Relaxed structures: In2GaS

Biaxial strain was applied to In2GaS in the (010) plane. Positive strain is tensile. Indices refer to the conventional cell of the ordered crystal (Cmcm). The atoms and the rest of the lattice relaxed, so that the only stress is the imposed one.

In2GaS (Cmcm), relaxed in r2SCAN:
{"group": "Cmcm", "cell": {"a": 4.143, "b": 21.479, "c": 4.04}, "sites": [["Ga", "4c", 0, 0.452, 0.75], ["In", "4c", 0, 0.064, 0.75], ["In", "4c", 0, 0.3174, 0.75], ["S", "4c", 0, 0.194, 0.75]]}

In2GaS (Cmcm), relaxed in PBEsol:
{"group": "Cmcm", "cell": {"a": 4.115, "b": 21.362, "c": 3.994}, "sites": [["Ga", "4c", 0, 0.4532, 0.25], ["In", "4c", 0, 0.0651, 0.25], ["In", "4c", 0, 0.3179, 0.25], ["S", "4c", 0, 0.1935, 0.25]]}

In2GaS (Cmcm), relaxed in HSE06:
{"group": "Cmcm", "cell": {"a": 4.193, "b": 21.672, "c": 3.983}, "sites": [["Ga", "4c", 0, 0.4518, 0.75], ["In", "4c", 0, 0.0667, 0.75], ["In", "4c", 0, 0.3171, 0.75], ["S", "4c", 0, 0.1951, 0.75]]}

In2GaS (Cmcm), -1% biaxial strain in the (010) plane, relaxed in r2SCAN:
{"group": "Cmcm", "cell": {"a": 4.103, "b": 21.586, "c": 4.0}, "sites": [["Ga", "4c", 0, 0.452, 0.75], ["In", "4c", 0, 0.0641, 0.75], ["In", "4c", 0, 0.3177, 0.75], ["S", "4c", 0, 0.1943, 0.75]]}

In2GaS (Cmcm), -1% biaxial strain in the (010) plane, relaxed in PBEsol:
{"group": "Cmcm", "cell": {"a": 4.074, "b": 21.509, "c": 3.952}, "sites": [["Ga", "4c", 0, 0.4533, 0.75], ["In", "4c", 0, 0.0656, 0.75], ["In", "4c", 0, 0.3182, 0.75], ["S", "4c", 0, 0.194, 0.75]]}

In2GaS (Cmcm), -1% biaxial strain in the (010) plane, relaxed in HSE06:
{"group": "Cmcm", "cell": {"a": 4.151, "b": 21.768, "c": 3.944}, "sites": [["Ga", "4c", 0, 0.4521, 0.25], ["In", "4c", 0, 0.0669, 0.25], ["In", "4c", 0, 0.3175, 0.25], ["S", "4c", 0, 0.1954, 0.25]]}

In2GaS (Cmcm), -2% biaxial strain in the (010) plane, relaxed in r2SCAN:
{"group": "Cmcm", "cell": {"a": 4.061, "b": 21.794, "c": 3.959}, "sites": [["Ga", "4c", 0, 0.4509, 0.75], ["In", "4c", 0, 0.0641, 0.75], ["In", "4c", 0, 0.3176, 0.75], ["S", "4c", 0, 0.1948, 0.75]]}

In2GaS (Cmcm), -2% biaxial strain in the (010) plane, relaxed in PBEsol:
{"group": "Cmcm", "cell": {"a": 4.032, "b": 21.754, "c": 3.913}, "sites": [["Ga", "4c", 0, 0.4527, 0.75], ["In", "4c", 0, 0.0665, 0.75], ["In", "4c", 0, 0.3182, 0.75], ["S", "4c", 0, 0.1945, 0.75]]}

In2GaS (Cmcm), -2% biaxial strain in the (010) plane, relaxed in HSE06:
{"group": "Cmcm", "cell": {"a": 4.109, "b": 21.885, "c": 3.904}, "sites": [["Ga", "4c", 0, 0.4524, 0.75], ["In", "4c", 0, 0.0672, 0.75], ["In", "4c", 0, 0.3179, 0.75], ["S", "4c", 0, 0.1957, 0.75]]}

In2GaS (Cmcm), -3% biaxial strain in the (010) plane, relaxed in r2SCAN:
{"group": "Cmcm", "cell": {"a": 4.02, "b": 22.177, "c": 3.919}, "sites": [["Ga", "4c", 0, 0.4476, 0.75], ["In", "4c", 0, 0.0645, 0.75], ["In", "4c", 0, 0.3169, 0.75], ["S", "4c", 0, 0.1957, 0.75]]}

In2GaS (Cmcm), -3% biaxial strain in the (010) plane, relaxed in PBEsol:
{"group": "Cmcm", "cell": {"a": 3.991, "b": 22.157, "c": 3.873}, "sites": [["Ga", "4c", 0, 0.4521, 0.25], ["In", "4c", 0, 0.0694, 0.25], ["In", "4c", 0, 0.3181, 0.25], ["S", "4c", 0, 0.1955, 0.25]]}

In2GaS (Cmcm), -3% biaxial strain in the (010) plane, relaxed in HSE06:
{"group": "Cmcm", "cell": {"a": 4.067, "b": 22.151, "c": 3.864}, "sites": [["Ga", "4c", 0, 0.4525, 0.25], ["In", "4c", 0, 0.069, 0.25], ["In", "4c", 0, 0.3181, 0.25], ["S", "4c", 0, 0.1962, 0.25]]}

In2GaS (Cmcm), -3% biaxial strain in the (010) plane, other dimensions held, relaxed in r2SCAN:
{"group": "Cmcm", "cell": {"a": 4.02, "b": 21.473, "c": 3.919}, "sites": [["Ga", "4c", 0, 0.452, 0.75], ["In", "4c", 0, 0.0642, 0.75], ["In", "4c", 0, 0.3187, 0.75], ["S", "4c", 0, 0.1948, 0.75]]}

In2GaS (Cmcm), -3% biaxial strain in the (010) plane, other dimensions held, relaxed in PBEsol:
{"group": "Cmcm", "cell": {"a": 3.991, "b": 21.371, "c": 3.873}, "sites": [["Ga", "4c", 0, 0.4535, 0.25], ["In", "4c", 0, 0.0661, 0.25], ["In", "4c", 0, 0.3193, 0.25], ["S", "4c", 0, 0.1948, 0.25]]}

In2GaS (Cmcm), -3% biaxial strain in the (010) plane, other dimensions held, relaxed in HSE06:
{"group": "Cmcm", "cell": {"a": 4.067, "b": 21.671, "c": 3.864}, "sites": [["Ga", "4c", 0, 0.4524, 0.25], ["In", "4c", 0, 0.0669, 0.25], ["In", "4c", 0, 0.3186, 0.25], ["S", "4c", 0, 0.1959, 0.25]]}
